Relaxed structures: TiNiSi2

In TiNiSi2, one Ni atom in 8 was replaced by Fe, Co or Zn. All runs used one cell of 32 atoms, in which the atoms and the lattice relaxed.

TiNiSi2 (Pmmm), relaxed in PBEsol:
{"group": "Pmmm", "cell": {"a": 3.5, "b": 3.75, "c": 3.788}, "sites": [["Ni", "1b", 0.5, 0, 0], ["Si", "1c", 0, 0, 0.5], ["Si", "1e", 0, 0.5, 0], ["Ti", "1h", 0.5, 0.5, 0.5]]}

TiNiSi2 (Pmmm), relaxed in r2SCAN:
{"group": "Pmmm", "cell": {"a": 3.529, "b": 3.756, "c": 3.78}, "sites": [["Ni", "1b", 0.5, 0, 0], ["Si", "1c", 0, 0, 0.5], ["Si", "1e", 0, 0.5, 0], ["Ti", "1h", 0.5, 0.5, 0.5]]}

Fe substituting for Ni in TiNiSi2 (Pmmm), 1 in 8, relaxed in PBEsol:
{"group": "Fmmm", "cell": {"a": 7.599, "b": 14.029, "c": 14.933}, "sites": [["Fe", "4a", 0, 0, 0], ["Ni", "4b", 0, 0, 0.5], ["Ni", "8c", 0, 0.25, 0.25], ["Ni", "8h", 0, 0.2423, 0], ["Ni", "8i", 0, 0, 0.2438], ["Si", "16k", 0.25, 0.1258, 0.25], ["Si", "16m", 0, 0.1203, 0.1235], ["Si", "16m", 0, 0.1287, 0.3786], ["Si", "16o", 0.2372, 0.1228, 0], ["Ti", "16j", 0.25, 0.25, 0.1248], ["Ti", "16n", 0.2384, 0, 0.3734]]}

Fe substituting for Ni in TiNiSi2 (Pmmm), 1 in 8, relaxed in r2SCAN:
{"group": "Fmmm", "cell": {"a": 7.612, "b": 14.151, "c": 14.92}, "sites": [["Fe", "4a", 0, 0, 0], ["Ni", "4b", 0, 0, 0.5], ["Ni", "8c", 0, 0.25, 0.25], ["Ni", "8h", 0, 0.2398, 0], ["Ni", "8i", 0, 0, 0.2416], ["Si", "16k", 0.25, 0.126, 0.25], ["Si", "16m", 0, 0.1195, 0.1234], ["Si", "16m", 0, 0.1293, 0.3785], ["Si", "16o", 0.2351, 0.1224, 0], ["Ti", "16j", 0.25, 0.25, 0.1245], ["Ti", "16n", 0.236, 0, 0.3733]]}

Co substituting for Ni in TiNiSi2 (Pmmm), 1 in 8, relaxed in PBEsol:
{"group": "Fmmm", "cell": {"a": 7.592, "b": 13.997, "c": 14.978}, "sites": [["Co", "4a", 0, 0, 0], ["Ni", "4b", 0, 0, 0.5], ["Ni", "8c", 0, 0.25, 0.25], ["Ni", "8h", 0, 0.243, 0], ["Ni", "8i", 0, 0, 0.242], ["Si", "16k", 0.25, 0.126, 0.25], ["Si", "16m", 0, 0.1204, 0.1235], ["Si", "16m", 0, 0.1286, 0.3775], ["Si", "16o", 0.2395, 0.1226, 0], ["Ti", "16j", 0.25, 0.25, 0.1243], ["Ti", "16n", 0.2377, 0, 0.3733]]}

Co substituting for Ni in TiNiSi2 (Pmmm), 1 in 8, relaxed in r2SCAN:
{"group": "Fmmm", "cell": {"a": 7.599, "b": 14.112, "c": 14.971}, "sites": [["Co", "4a", 0, 0, 0], ["Ni", "4b", 0, 0, 0.5], ["Ni", "8c", 0, 0.25, 0.25], ["Ni", "8h", 0, 0.2406, 0], ["Ni", "8i", 0, 0, 0.2398], ["Si", "16k", 0.25, 0.1262, 0.25], ["Si", "16m", 0, 0.1197, 0.123], ["Si", "16m", 0, 0.1292, 0.3776], ["Si", "16o", 0.2376, 0.122, 0], ["Ti", "16j", 0.25, 0.25, 0.1241], ["Ti", "16n", 0.2354, 0, 0.373]]}

Zn substituting for Ni in TiNiSi2 (Pmmm), 1 in 8, relaxed in PBEsol:
{"group": "Fmmm", "cell": {"a": 7.794, "b": 13.996, "c": 14.832}, "sites": [["Ni", "4a", 0, 0, 0], ["Ni", "8c", 0, 0.25, 0.25], ["Ni", "8h", 0, 0.2454, 0], ["Ni", "8i", 0, 0, 0.2399], ["Si", "16k", 0.25, 0.1238, 0.25], ["Si", "16m", 0, 0.1211, 0.1271], ["Si", "16m", 0, 0.1315, 0.3689], ["Si", "16o", 0.2244, 0.1265, 0], ["Ti", "16j", 0.25, 0.25, 0.1251], ["Ti", "16n", 0.2333, 0, 0.3772], ["Zn", "4b", 0, 0, 0.5]]}

Zn substituting for Ni in TiNiSi2 (Pmmm), 1 in 8, relaxed in r2SCAN:
{"group": "Fmmm", "cell": {"a": 7.839, "b": 14.096, "c": 14.803}, "sites": [["Ni", "4b", 0, 0, 0.5], ["Ni", "8c", 0, 0.25, 0.25], ["Ni", "8h", 0, 0.2428, 0.5], ["Ni", "8i", 0, 0, 0.2613], ["Si", "16k", 0.25, 0.1243, 0.25], ["Si", "16m", 0, 0.1209, 0.3727], ["Si", "16m", 0, 0.1315, 0.1326], ["Si", "16o", 0.2207, 0.1253, 0.5], ["Ti", "16j", 0.25, 0.25, 0.1243], ["Ti", "16n", 0.2324, 0, 0.1232], ["Zn", "4a", 0, 0, 0]]}
